Computed properties of Hf3Se2S4 (P-1)

Hf3Se2S4 was modelled from SnSe2 (P-3m1) by replacing 66.7% of the Se by S in an ordered pattern, then replacing Sn by Hf.

Structure relaxed by r2SCAN+D3(BJ) in the program VASP. Also run on that structure: the hybrid HSE06@PBE (GPAW).

Computing times, on virtual CPUs of a shared server
Method | k-points | One run
r2SCAN+D3(BJ) (VASP) | 5×5×4 | not given
r2SCAN+D3(BJ) (GPAW) | 5×5×4 | 4.5 min on 8 CPUs
GLLB-SC (GPAW) | 5×5×4 | 3.7 min on 2 CPUs
HSE06@PBE (GPAW) | 3×3×2 | 2.2 min on 2 CPUs
One run is the wall time to compute the 9-atom cell from scratch, at fixed geometry with those k-points, plus any analysis of its bands, orbitals and charges, which differs between methods.

The HSE06@PBE k-mesh misses a band edge, which was reached by a step of 0.44 eV along the r2SCAN+D3(BJ) bands. The formation energy's elemental references include the S8 molecule. In r2SCAN+D3(BJ), the valence edge lies off the points of symmetry and was only roughly located, which at times puts the hole mass 10% or more off.

Band gap (eV): r2SCAN+D3(BJ) gives 1.15, HSE06@PBE gives 1.71
Formation energy (eV/atom): r2SCAN+D3(BJ) gives −1.784
Volume per atom (Å³): r2SCAN+D3(BJ) gives 23.29
Harmonic-mean hole mass (m_e): r2SCAN+D3(BJ) gives 0.75

In r2SCAN+D3(BJ) the gap is indirect; the valence edge is mainly S p and Se p; the conduction edge is mainly Hf d. The machine-learned potential PET-OMAD-S+D3(BJ) disagrees on the volume per atom, giving 21.12 Å³. PBE+D3(BJ) in the program VASP disagrees on the band gap, giving 0.62 eV.

The measured band gap is 1.664 eV at 300 K (Lin et al., 2022; on samples of about this composition whose sites are disordered), while HSE06@PBE gives 1.71 eV.

At 0 K, the machine-learned potential PET-OMAD-S+D3(BJ) finds no imaginary vibration in a supercell of 72 atoms.

The crystal is triclinic (P-1). Its primitive cell in POSCAR format:
Hf3Se2S4
1.0
-5.4892 3.1683 -0.0426
-5.4905 -3.1706 -0.0198
3.6919 -0.0195 6.0449
S Se Hf
4 2 3
Direct
0.2498 0.9244 0.7652
0.5883 0.255 0.7652
0.4117 0.745 0.2348
0.7502 0.0756 0.2348
0.9079 0.5765 0.7358
0.0921 0.4235 0.2642
0 0 0
0.3398 0.3298 0.9994
0.6602 0.6702 0.0006